Computed properties of Y2AsSb (R-3m)

The starting structure is a calculated one from the Alexandria database (agm003191268).

VASP relaxed the cell in r2SCAN, with PBE PAW potentials (As, Y_sv, Sb), a 500 eV cutoff, Gaussian smearing of 0.1 eV. That geometry also served for RPA@r2SCAN (VASP). A copy was also relaxed with PBEsol (VASP).

Computing times, on virtual CPUs of a shared Intel Xeon server
Method | k-points | One run
r2SCAN (VASP) | 11×11×11 | not given
r2SCAN (GPAW) | 11×11×11 | 11 min on 4 CPUs
PBEsol (VASP) | 11×11×11 | not given
revTPSS (VASP) | 11×11×11 | not given
HSE06 (VASP) | 10×10×10 | not given
RPA@r2SCAN (VASP) | n/a | not given
One run is the wall time to compute the 4-atom cell from scratch, at fixed geometry with those k-points, plus any analysis of its bands, orbitals and charges, which differs between methods. HSE06 (VASP) takes its exact exchange from every second k-point along each axis. The RPA's time for a cell covers about twenty starts of its program, on the primitive cell and several k-meshes, which count as one run.

The RPA's numerical error is about 5 meV per atom in a crystal with a clear gap and 15 in one without, or at times three times that, so it doesn't resolve smaller differences. The Fermi velocity is from interpolated bands, which at times puts it 10 to 20% too low. The density of states is a broadened average over interpolated bands, and can be 20% or more from the value at the Fermi level itself.

Property | r2SCAN | PBEsol | RPA@r2SCAN
Formation energy (eV/atom) | −1.606 | −1.376 | −1.549
Volume per atom (Å³) | 27.21 | 26.10 | n/a
Density of states at E_F (states/eV per atom) | 0.11 | 0.15 | n/a
Mean Fermi velocity (10⁵ m/s) | n/a | 7.2 | n/a

It has no band gap in r2SCAN, and the states at the Fermi level are mainly Y d and Sb p. It has none in HSE06 either. GAM in the program VASP disagrees on the formation energy, giving −0.756 eV/atom.

At 0 K, the machine-learned potential SevenNet-l3i5 finds no imaginary vibration in a supercell of 16 atoms.

The crystal is trigonal (R-3m). Its primitive cell in JSON:
{"lattice_angstrom": [[2.1192, 3.6706, 0.0], [-2.1192, 3.6706, 0.0], [0.0, -2.4471, 6.9968]], "species": ["As", "Y", "Y", "Sb"], "fractional": [[0.5, 0.5, 0.5], [0.2444, 0.2444, 0.7332], [0.7556, 0.7556, 0.2668], [0.0, 0.0, 0.0]]}